Relaxed structures: Ni3GeTe2

In Ni3GeTe2, every Te atom was replaced by S or Se. Each began in the structure of Ni3GeTe2, and the atoms and the lattice relaxed within its symmetry.

Ni3GeTe2 (P63/mmc), relaxed in r2SCAN+D3(BJ) (VASP):
{"group": "P6_3/mmc", "cell": {"a": 3.901, "c": 16.262}, "sites": [["Ge", "2d", "1/3", "2/3", 0.75], ["Ni", "2c", "1/3", "2/3", 0.25], ["Ni", "4e", 0, 0, 0.1674], ["Te", "4f", "1/3", "2/3", 0.0921]]}

Ni3GeTe2 (P63/mmc), relaxed in rev-vdW-DF2 (VASP):
{"group": "P6_3/mmc", "cell": {"a": 3.934, "c": 16.246}, "sites": [["Ge", "2d", "1/3", "2/3", 0.75], ["Ni", "2c", "1/3", "2/3", 0.25], ["Ni", "4e", 0, 0, 0.1671], ["Te", "4f", "1/3", "2/3", 0.0902]]}

Ni3GeTe2 (P63/mmc), relaxed in BEEF-vdW (VASP):
{"group": "P6_3/mmc", "cell": {"a": 3.984, "c": 16.859}, "sites": [["Ge", "2d", "1/3", "2/3", 0.75], ["Ni", "2c", "1/3", "2/3", 0.25], ["Ni", "4e", 0, 0, 0.1694], ["Te", "4f", "1/3", "2/3", 0.0956]]}

Ni3GeS2 (P63/mmc), unstable to distortion according to a learned potential, relaxed in rev-vdW-DF2 (VASP):
{"group": "P6_3/mmc", "cell": {"a": 3.816, "c": 14.319}, "sites": [["Ge", "2d", "1/3", "2/3", 0.75], ["Ni", "2c", "1/3", "2/3", 0.25], ["Ni", "4e", 0, 0, 0.1457], ["S", "4f", "1/3", "2/3", 0.092]]}

Ni3GeS2 (P63/mmc), unstable to distortion according to a learned potential, relaxed in BEEF-vdW (VASP):
{"group": "P6_3/mmc", "cell": {"a": 3.865, "c": 15.257}, "sites": [["Ge", "2d", "1/3", "2/3", 0.75], ["Ni", "2c", "1/3", "2/3", 0.25], ["Ni", "4e", 0, 0, 0.1511], ["S", "4f", "1/3", "2/3", 0.1015]]}

Ni3GeSe2 (P63/mmc), relaxed in rev-vdW-DF2 (VASP):
{"group": "P6_3/mmc", "cell": {"a": 3.871, "c": 14.884}, "sites": [["Ge", "2d", "1/3", "2/3", 0.75], ["Ni", "2c", "1/3", "2/3", 0.25], ["Ni", "4e", 0, 0, 0.1568], ["Se", "4f", "1/3", "2/3", 0.0877]]}

Ni3GeSe2 (P63/mmc), relaxed in BEEF-vdW (VASP):
{"group": "P6_3/mmc", "cell": {"a": 3.924, "c": 15.459}, "sites": [["Ge", "2d", "1/3", "2/3", 0.75], ["Ni", "2c", "1/3", "2/3", 0.25], ["Ni", "4e", 0, 0, 0.1595], ["Se", "4f", "1/3", "2/3", 0.0937]]}

Ni3GeSe2 (P63/mmc), held on the lattice of Ni3GeTe2, relaxed in r2SCAN+D3(BJ) (VASP):
{"group": "P6_3/mmc", "cell": {"a": 3.901, "c": 16.262}, "sites": [["Ge", "2d", "1/3", "2/3", 0.75], ["Ni", "2c", "1/3", "2/3", 0.25], ["Ni", "4e", 0, 0, 0.1649], ["Se", "4f", "1/3", "2/3", 0.1045]]}

Ni3GeSe2 (P63/mmc), held on the lattice of Ni3GeTe2, relaxed in rev-vdW-DF2 (VASP):
{"group": "P6_3/mmc", "cell": {"a": 3.934, "c": 16.25}, "sites": [["Ge", "2d", "1/3", "2/3", 0.75], ["Ni", "2c", "1/3", "2/3", 0.25], ["Ni", "4e", 0, 0, 0.1649], ["Se", "4f", "1/3", "2/3", 0.1026]]}

Ni3GeSe2 (P63/mmc), held on the lattice of Ni3GeTe2, relaxed in BEEF-vdW (VASP):
{"group": "P6_3/mmc", "cell": {"a": 3.983, "c": 16.859}, "sites": [["Ge", "2d", "1/3", "2/3", 0.75], ["Ni", "2c", "1/3", "2/3", 0.25], ["Ni", "4e", 0, 0, 0.1677], ["Se", "4f", "1/3", "2/3", 0.1082]]}
